Relaxed structures: Ru3Co2NiCu2

In Ru3Co2NiCu2, one Co atom in 8 (site 2 of 2) was replaced by Pd, Pt or Au. All runs used one cell of 32 atoms, in which the atoms and the lattice relaxed.

Ru3Co2NiCu2 (C222), spin-polarized, relaxed in r2SCAN:
{"group": "C222", "cell": {"a": 5.167, "b": 7.289, "c": 5.18}, "sites": [["Co", "2b", 0, 0.5, 0], ["Co", "2d", 0, 0, 0.5], ["Cu", "4k", 0.25, 0.25, 0.767], ["Ni", "2a", 0, 0, 0], ["Ru", "2c", 0, 0.5, 0.5], ["Ru", "4k", 0.25, 0.25, 0.2619]]}

Pd substituting for Co (site 2 of 2) in Ru3Co2NiCu2 (C222), 1 in 8, spin-polarized, relaxed in r2SCAN:
{"group": "F222", "cell": {"a": 10.394, "b": 10.41, "c": 14.577}, "sites": [["Co", "4a", 0, 0, 0], ["Co", "8h", 0.25, 0.25, 0.5001], ["Co", "8i", 0.25, 0.0014, 0.75], ["Co", "8j", 0.0007, 0.25, 0.75], ["Cu", "16k", 0.1319, 0.1234, 0.1255], ["Cu", "16k", 0.1334, 0.1256, 0.626], ["Ni", "4c", 0.25, 0.25, 0.25], ["Ni", "4d", 0.25, 0.25, 0.75], ["Ni", "8e", 0.2463, 0, 0], ["Pd", "4b", 0, 0, 0.5], ["Ru", "8f", 0, 0.2462, 0], ["Ru", "8g", 0, 0, 0.2508], ["Ru", "16k", 0.1196, 0.1255, 0.8748], ["Ru", "16k", 0.123, 0.1295, 0.3713]]}

Pd substituting for Co (site 2 of 2) in Ru3Co2NiCu2 (C222), 1 in 8, spin-polarized, relaxed in PBEsol:
{"group": "F222", "cell": {"a": 10.192, "b": 10.233, "c": 14.615}, "sites": [["Co", "4a", 0, 0, 0], ["Co", "8h", 0.25, 0.25, 0.0001], ["Co", "8i", 0.25, 0.0005, 0.25], ["Co", "8j", 0.0007, 0.25, 0.75], ["Cu", "16k", 0.1311, 0.123, 0.1255], ["Cu", "16k", 0.1327, 0.1253, 0.6262], ["Ni", "4c", 0.25, 0.25, 0.25], ["Ni", "4d", 0.25, 0.25, 0.75], ["Ni", "8e", 0.2458, 0, 0], ["Pd", "4b", 0, 0, 0.5], ["Ru", "8f", 0, 0.2445, 0], ["Ru", "8g", 0, 0, 0.2511], ["Ru", "16k", 0.1203, 0.1256, 0.8748], ["Ru", "16k", 0.1238, 0.1303, 0.3717]]}

Pt substituting for Co (site 2 of 2) in Ru3Co2NiCu2 (C222), 1 in 8, spin-polarized, relaxed in r2SCAN:
{"group": "F222", "cell": {"a": 10.389, "b": 10.411, "c": 14.608}, "sites": [["Co", "4a", 0, 0, 0], ["Co", "8h", 0.25, 0.25, 0.0001], ["Co", "8i", 0.25, 0.001, 0.75], ["Co", "8j", 0.0004, 0.25, 0.75], ["Cu", "16k", 0.1323, 0.124, 0.1253], ["Cu", "16k", 0.1338, 0.1263, 0.6264], ["Ni", "4c", 0.25, 0.25, 0.25], ["Ni", "4d", 0.25, 0.25, 0.75], ["Ni", "8e", 0.2472, 0, 0], ["Pt", "4b", 0, 0, 0.5], ["Ru", "8f", 0, 0.2466, 0], ["Ru", "8g", 0, 0, 0.2501], ["Ru", "16k", 0.1189, 0.125, 0.875], ["Ru", "16k", 0.1227, 0.1285, 0.371]]}

Pt substituting for Co (site 2 of 2) in Ru3Co2NiCu2 (C222), 1 in 8, spin-polarized, relaxed in PBEsol:
{"group": "F222", "cell": {"a": 10.187, "b": 10.238, "c": 14.639}, "sites": [["Co", "4a", 0, 0, 0], ["Co", "8h", 0.25, 0.25, 0.0001], ["Co", "8i", 0.25, 0.001, 0.25], ["Co", "8j", 0.0002, 0.25, 0.75], ["Cu", "16k", 0.1314, 0.1236, 0.1254], ["Cu", "16k", 0.1329, 0.126, 0.6266], ["Ni", "4c", 0.25, 0.25, 0.25], ["Ni", "4d", 0.25, 0.25, 0.75], ["Ni", "8e", 0.246, 0, 0], ["Pt", "4b", 0, 0, 0.5], ["Ru", "8f", 0, 0.2443, 0], ["Ru", "8g", 0, 0, 0.2505], ["Ru", "16k", 0.1199, 0.1251, 0.8748], ["Ru", "16k", 0.1236, 0.1292, 0.3715]]}

Au substituting for Co (site 2 of 2) in Ru3Co2NiCu2 (C222), 1 in 8, spin-polarized, relaxed in r2SCAN:
{"group": "F222", "cell": {"a": 10.439, "b": 10.466, "c": 14.533}, "sites": [["Au", "4b", 0, 0, 0.5], ["Co", "4a", 0, 0, 0], ["Co", "8h", 0.25, 0.25, 0.0008], ["Co", "8i", 0.25, 0.0011, 0.75], ["Co", "8j", 0.0003, 0.25, 0.75], ["Cu", "16k", 0.1311, 0.1223, 0.1254], ["Cu", "16k", 0.1339, 0.1262, 0.6262], ["Ni", "4c", 0.25, 0.25, 0.25], ["Ni", "4d", 0.25, 0.25, 0.75], ["Ni", "8e", 0.243, 0, 0], ["Ru", "8f", 0, 0.2431, 0], ["Ru", "8g", 0, 0, 0.2507], ["Ru", "16k", 0.1197, 0.1258, 0.8748], ["Ru", "16k", 0.1254, 0.1322, 0.3709]]}

Au substituting for Co (site 2 of 2) in Ru3Co2NiCu2 (C222), 1 in 8, spin-polarized, relaxed in PBEsol:
{"group": "F222", "cell": {"a": 10.222, "b": 10.271, "c": 14.622}, "sites": [["Au", "4b", 0, 0, 0.5], ["Co", "4a", 0, 0, 0], ["Co", "8h", 0.25, 0.25, 0.0006], ["Co", "8i", 0.25, 0.0009, 0.25], ["Co", "8j", 0.0014, 0.25, 0.75], ["Cu", "16k", 0.1305, 0.1222, 0.1257], ["Cu", "16k", 0.1332, 0.1257, 0.6268], ["Ni", "4c", 0.25, 0.25, 0.25], ["Ni", "4d", 0.25, 0.25, 0.75], ["Ni", "8e", 0.2436, 0, 0], ["Ru", "8f", 0, 0.2421, 0], ["Ru", "8g", 0, 0, 0.2513], ["Ru", "16k", 0.1203, 0.1256, 0.8744], ["Ru", "16k", 0.1252, 0.1322, 0.3703]]}
